Relaxed structures: In3AuAl3Ge2

Biaxial strain was applied to In3AuAl3Ge2 in the (10-10) plane. Positive strain is tensile. Indices refer to the conventional cell of the ordered crystal (P-62m). The atoms and the rest of the lattice relaxed, so that the only stress is the imposed one.

In3AuAl3Ge2 (P-62m), -2.4% biaxial strain in the (10-10) plane, relaxed in r2SCAN:
{"group": "Amm2", "cell": {"a": 4.158, "b": 12.495, "c": 6.814}, "sites": [["Al", "2b", 0.5, 0, 0.7441], ["Al", "4e", 0.5, 0.1216, 0.121], ["Au", "2a", 0, 0, 0], ["Ge", "4e", 0.5, 0.1698, 0.4983], ["In", "2a", 0, 0, 0.4142], ["In", "4d", 0, 0.2018, 0.8015]]}

In3AuAl3Ge2 (P-62m), -2.4% biaxial strain in the (10-10) plane, relaxed in PBEsol:
{"group": "Amm2", "cell": {"a": 4.133, "b": 12.517, "c": 6.794}, "sites": [["Al", "2b", 0.5, 0, 0.7441], ["Al", "4e", 0.5, 0.1217, 0.1207], ["Au", "2a", 0, 0, 0.9987], ["Ge", "4e", 0.5, 0.1694, 0.4994], ["In", "2a", 0, 0, 0.4147], ["In", "4d", 0, 0.2029, 0.8011]]}

In3AuAl3Ge2 (P-62m), -2.4% biaxial strain in the (10-10) plane, relaxed in HSE06:
{"group": "Amm2", "cell": {"a": 4.178, "b": 12.491, "c": 6.818}, "sites": [["Al", "2b", 0.5, 0, 0.7448], ["Al", "4e", 0.5, 0.1218, 0.1215], ["Au", "2a", 0, 0, 0.9995], ["Ge", "4e", 0.5, 0.1699, 0.4988], ["In", "2a", 0, 0, 0.4135], ["In", "4d", 0, 0.2021, 0.8008]]}

In3AuAl3Ge2 (P-62m), -1.2% biaxial strain in the (10-10) plane, relaxed in r2SCAN:
{"group": "Amm2", "cell": {"a": 4.209, "b": 12.284, "c": 6.898}, "sites": [["Al", "2b", 0.5, 0, 0.7484], ["Al", "4e", 0.5, 0.1224, 0.1224], ["Au", "2a", 0, 0, 0.0002], ["Ge", "4e", 0.5, 0.1686, 0.4989], ["In", "2a", 0, 0, 0.4111], ["In", "4d", 0, 0.2029, 0.7989]]}

In3AuAl3Ge2 (P-62m), -1.2% biaxial strain in the (10-10) plane, relaxed in PBEsol:
{"group": "Amm2", "cell": {"a": 4.184, "b": 12.262, "c": 6.878}, "sites": [["Al", "2b", 0.5, 0, 0.7487], ["Al", "4e", 0.5, 0.1226, 0.1223], ["Au", "2a", 0, 0, 0.9995], ["Ge", "4e", 0.5, 0.1683, 0.4995], ["In", "2a", 0, 0, 0.4124], ["In", "4d", 0, 0.204, 0.7978]]}

In3AuAl3Ge2 (P-62m), -1.2% biaxial strain in the (10-10) plane, relaxed in HSE06:
{"group": "Amm2", "cell": {"a": 4.229, "b": 12.274, "c": 6.902}, "sites": [["Al", "2b", 0.5, 0, 0.7487], ["Al", "4e", 0.5, 0.1226, 0.1229], ["Au", "2a", 0, 0, 0.9997], ["Ge", "4e", 0.5, 0.1685, 0.4993], ["In", "2a", 0, 0, 0.4104], ["In", "4d", 0, 0.2032, 0.7984]]}

In3AuAl3Ge2 (P-62m), +1.2% biaxial strain in the (10-10) plane, relaxed in r2SCAN:
{"group": "Amm2", "cell": {"a": 4.311, "b": 11.974, "c": 7.065}, "sites": [["Al", "2b", 0.5, 0, 0.7561], ["Al", "4e", 0.5, 0.1238, 0.1234], ["Au", "2a", 0, 0, 0.9999], ["Ge", "4e", 0.5, 0.1657, 0.5008], ["In", "2a", 0, 0, 0.404], ["In", "4d", 0, 0.204, 0.7958]]}

In3AuAl3Ge2 (P-62m), +1.2% biaxial strain in the (10-10) plane, relaxed in PBEsol:
{"group": "Amm2", "cell": {"a": 4.285, "b": 11.939, "c": 7.045}, "sites": [["Al", "2b", 0.5, 0, 0.7563], ["Al", "4e", 0.5, 0.1237, 0.1233], ["Au", "2a", 0, 0, 0.0005], ["Ge", "4e", 0.5, 0.1658, 0.5002], ["In", "2a", 0, 0, 0.407], ["In", "4d", 0, 0.2049, 0.7946]]}

In3AuAl3Ge2 (P-62m), +1.2% biaxial strain in the (10-10) plane, relaxed in HSE06:
{"group": "Amm2", "cell": {"a": 4.332, "b": 11.992, "c": 7.07}, "sites": [["Al", "2b", 0.5, 0, 0.7551], ["Al", "4e", 0.5, 0.1239, 0.1235], ["Au", "2a", 0, 0, 0.0005], ["Ge", "4e", 0.5, 0.1659, 0.5003], ["In", "2a", 0, 0, 0.4052], ["In", "4d", 0, 0.204, 0.7958]]}

In3AuAl3Ge2 (P-62m), +2.4% biaxial strain in the (10-10) plane, relaxed in r2SCAN:
{"group": "Amm2", "cell": {"a": 4.362, "b": 11.86, "c": 7.149}, "sites": [["Al", "2b", 0.5, 0, 0.7591], ["Al", "4e", 0.5, 0.1241, 0.1236], ["Au", "2a", 0, 0, 0], ["Ge", "4e", 0.5, 0.1647, 0.5016], ["In", "2a", 0, 0, 0.4009], ["In", "4d", 0, 0.2045, 0.7949]]}

In3AuAl3Ge2 (P-62m), +2.4% biaxial strain in the (10-10) plane, relaxed in PBEsol:
{"group": "Amm2", "cell": {"a": 4.336, "b": 11.821, "c": 7.128}, "sites": [["Al", "2b", 0.5, 0, 0.7594], ["Al", "4e", 0.5, 0.124, 0.1234], ["Au", "2a", 0, 0, 0.0014], ["Ge", "4e", 0.5, 0.1647, 0.5004], ["In", "2a", 0, 0, 0.4049], ["In", "4d", 0, 0.2052, 0.7934]]}

In3AuAl3Ge2 (P-62m), +2.4% biaxial strain in the (10-10) plane, relaxed in HSE06:
{"group": "Amm2", "cell": {"a": 4.383, "b": 11.877, "c": 7.154}, "sites": [["Al", "2b", 0.5, 0, 0.7574], ["Al", "4e", 0.5, 0.1242, 0.1235], ["Au", "2a", 0, 0, 0.0012], ["Ge", "4e", 0.5, 0.1651, 0.5006], ["In", "2a", 0, 0, 0.4031], ["In", "4d", 0, 0.2044, 0.7951]]}

In3AuAl3Ge2 (P-62m), +2.4% biaxial strain in the (10-10) plane, other dimensions held, relaxed in r2SCAN:
{"group": "Amm2", "cell": {"a": 4.362, "b": 12.093, "c": 7.149}, "sites": [["Al", "2b", 0.5, 0, 0.7564], ["Al", "4e", 0.5, 0.1238, 0.1231], ["Au", "2a", 0, 0, 0.9997], ["Ge", "4e", 0.5, 0.1656, 0.501], ["In", "2a", 0, 0, 0.4019], ["In", "4d", 0, 0.2034, 0.7968]]}

In3AuAl3Ge2 (P-62m), +2.4% biaxial strain in the (10-10) plane, other dimensions held, relaxed in PBEsol:
{"group": "Amm2", "cell": {"a": 4.336, "b": 12.057, "c": 7.128}, "sites": [["Al", "2b", 0.5, 0, 0.7569], ["Al", "4e", 0.5, 0.1235, 0.123], ["Au", "2a", 0, 0, 0.0005], ["Ge", "4e", 0.5, 0.1657, 0.5004], ["In", "2a", 0, 0, 0.4053], ["In", "4d", 0, 0.2044, 0.7953]]}

In3AuAl3Ge2 (P-62m), +2.4% biaxial strain in the (10-10) plane, other dimensions held, relaxed in HSE06:
{"group": "Amm2", "cell": {"a": 4.383, "b": 12.1, "c": 7.154}, "sites": [["Al", "2b", 0.5, 0, 0.7551], ["Al", "4e", 0.5, 0.1239, 0.1234], ["Au", "2a", 0, 0, 0.0005], ["Ge", "4e", 0.5, 0.1659, 0.5004], ["In", "2a", 0, 0, 0.4035], ["In", "4d", 0, 0.2035, 0.7966]]}
